Computed properties of MnFeF6 (R-3)

This crystal was modelled from MnNiF6 (R-3) by replacing Ni by Fe.

Method
Our DFT code relaxed the cell in PBEsol, with our DFT code's soft PAW datasets, plane waves to 420 eV, Gaussian smearing of 0.1 eV. A copy was also relaxed with the machine-learned potential MACE-MPA-0.

Computing times, on virtual CPUs of a shared AMD EPYC server
Method | k-points | One run
PBEsol (our DFT code) | 9×9×9 | 86 s on 1 CPU
r2SCAN (our DFT code) | 9×9×9 | 89 s on 1 CPU
HSE06 (VASP) | 5×5×5 | not given
MACE-MPA-0 | n/a | under 1 s on 1 CPU
One run is the wall time to compute the 8-atom cell from scratch, at fixed geometry with those k-points, plus any analysis of its bands, orbitals and charges, which differs between methods.

A machine-learned potential finds that this structure, once disturbed, distorts and gains at least 20 meV per atom. PBEsol often misses the gap of magnetic compounds like this one. The formation energy's elemental references include antiferromagnetic fcc Mn. Bulk MnFeF6 was computed with parallel spins. At its relaxed geometry under PBEsol, the lower of two antiparallel starts ends about 75 meV per magnetic atom lower, so the moment, gap and stability given are not the ground state's.

Structure
The crystal is trigonal (R-3). Its primitive cell in extended XYZ format, in Å:
8
Lattice="2.6826 1.5488 4.3941 -2.6826 1.5488 4.3941 0 -3.0976 4.3941" pbc="T T T"
F -0.134 -1.524 5.51
F 0.134 1.524 7.672
F -1.253 0.878 5.51
F 1.253 -0.878 7.672
F 1.386 0.646 5.51
F -1.386 -0.646 7.672
Mn 0 0 6.591
Fe 0 0 0

Properties
Formation energy (eV/atom): PBEsol gives −2.235
Spin moment per atom (μB): PBEsol gives 0.98
Volume per atom (Å³): PBEsol gives 13.69, MACE-MPA-0 gives 15.20
Bulk modulus (GPa): PBEsol gives 13

It has no band gap in PBEsol, and the states at the Fermi level are mainly Fe d and Mn d. The hybrid HSE06 in our DFT code has no result, as its electronic state failed the program's own checks. PBEsol+DMFT in the program w2dynamics has no result, as its self-consistent loop didn't settle.

Stability
At 0 K, PBEsol finds no imaginary vibration at the zone centre, though r2SCAN in our DFT code finds it unstable in this magnetic order.